Relaxed structures: YAsTe

Superlattices of YAsTe and LaAsTe were built with (001) interfaces. Each has n planes of Y and then n of La, and n was varied. Indices refer to the conventional cell of the ordered crystal (Pnma). On the tetragonal axes of the simpler crystal in which As and Te aren't told apart, (001) is of the type {100}. Each stands free: its atoms and lattice relaxed, so the two kinds of layer share one in-plane lattice. The two pure crystals are given unstrained, in the same structure.

YAsTe (Pnma), relaxed in MS-PBEl (VASP):
{"group": "Pnma", "cell": {"a": 18.33, "b": 4.043, "c": 4.111}, "sites": [["As", "4c", 0.0021, 0.25, 0.7048], ["Te", "4c", 0.1899, 0.75, 0.7294], ["Y", "4c", 0.1293, 0.25, 0.2279]]}

LaYAs2Te2 (Pmc21), 1 + 1 superlattice, relaxed in PBEsol (VASP):
{"group": "Pmc2_1", "cell": {"a": 4.064, "b": 4.163, "c": 18.446}, "sites": [["As", "2a", 0, 0.0574, 0.0071], ["As", "2b", 0.5, 0.4505, 0.0008], ["La", "2b", 0.5, 0.0267, 0.3708], ["Te", "2a", 0, 0.4737, 0.806], ["Te", "2b", 0.5, 0.0293, 0.1855], ["Y", "2a", 0, 0.4675, 0.6297]]}

LaYAs2Te2 (Pmc21), 1 + 1 superlattice, relaxed in MS-PBEl (VASP):
{"group": "Pmc2_1", "cell": {"a": 4.111, "b": 4.222, "c": 18.76}, "sites": [["As", "2a", 0, 0.0619, 0.0068], ["As", "2b", 0.5, 0.4468, 0.0004], ["La", "2b", 0.5, 0.024, 0.3704], ["Te", "2a", 0, 0.4764, 0.8064], ["Te", "2b", 0.5, 0.0267, 0.1858], ["Y", "2a", 0, 0.4702, 0.6302]]}

LaYAs2Te2 (P21/m), 2 + 2 superlattice, relaxed in PBEsol (VASP):
{"group": "P2_1/m", "cell": {"a": 8.365, "b": 4.071, "c": 18.351, "beta": 90.04}, "sites": [["As", "2e", 0.0977, 0.25, 0.9968], ["As", "2e", 0.1707, 0.25, 0.4944], ["As", "2e", 0.3633, 0.75, 0.5018], ["As", "2e", 0.4036, 0.75, 0.0041], ["La", "2e", 0.1093, 0.75, 0.6278], ["La", "2e", 0.1404, 0.75, 0.1319], ["Te", "2e", 0.1216, 0.75, 0.8118], ["Te", "2e", 0.1496, 0.75, 0.3137], ["Te", "2e", 0.367, 0.25, 0.6891], ["Te", "2e", 0.4007, 0.25, 0.189], ["Y", "2e", 0.3604, 0.25, 0.8716], ["Y", "2e", 0.394, 0.25, 0.3698]]}

LaYAs2Te2 (P21/m), 2 + 2 superlattice, relaxed in MS-PBEl (VASP):
{"group": "P2_1/m", "cell": {"a": 8.474, "b": 4.119, "c": 18.693, "beta": 90.05}, "sites": [["As", "2e", 0.0957, 0.25, 0.9968], ["As", "2e", 0.173, 0.25, 0.4948], ["As", "2e", 0.3622, 0.75, 0.5019], ["As", "2e", 0.4054, 0.75, 0.004], ["La", "2e", 0.1117, 0.75, 0.6281], ["La", "2e", 0.139, 0.75, 0.1318], ["Te", "2e", 0.1225, 0.75, 0.8117], ["Te", "2e", 0.1471, 0.75, 0.3135], ["Te", "2e", 0.3686, 0.25, 0.6891], ["Te", "2e", 0.3985, 0.25, 0.1893], ["Y", "2e", 0.3622, 0.25, 0.8707], ["Y", "2e", 0.3921, 0.25, 0.3696]]}

LaAsTe (Pnma), relaxed in r2SCAN (VASP):
{"group": "Pnma", "cell": {"a": 18.946, "b": 4.203, "c": 4.401}, "sites": [["As", "4c", 0.005, 0.25, 0.6758], ["La", "4c", 0.131, 0.25, 0.2158], ["Te", "4c", 0.1865, 0.75, 0.7179]]}

LaAsTe (Pnma), relaxed in PBEsol (VASP):
{"group": "Pnma", "cell": {"a": 18.579, "b": 4.146, "c": 4.31}, "sites": [["As", "4c", 0.0042, 0.25, 0.6842], ["La", "4c", 0.1305, 0.25, 0.2123], ["Te", "4c", 0.1879, 0.75, 0.7136]]}

LaAsTe (Pnma), relaxed in MS-PBEl (VASP):
{"group": "Pnma", "cell": {"a": 18.942, "b": 4.189, "c": 4.369}, "sites": [["As", "4c", 0.0044, 0.25, 0.6799], ["La", "4c", 0.1308, 0.25, 0.2162], ["Te", "4c", 0.1879, 0.75, 0.7176]]}
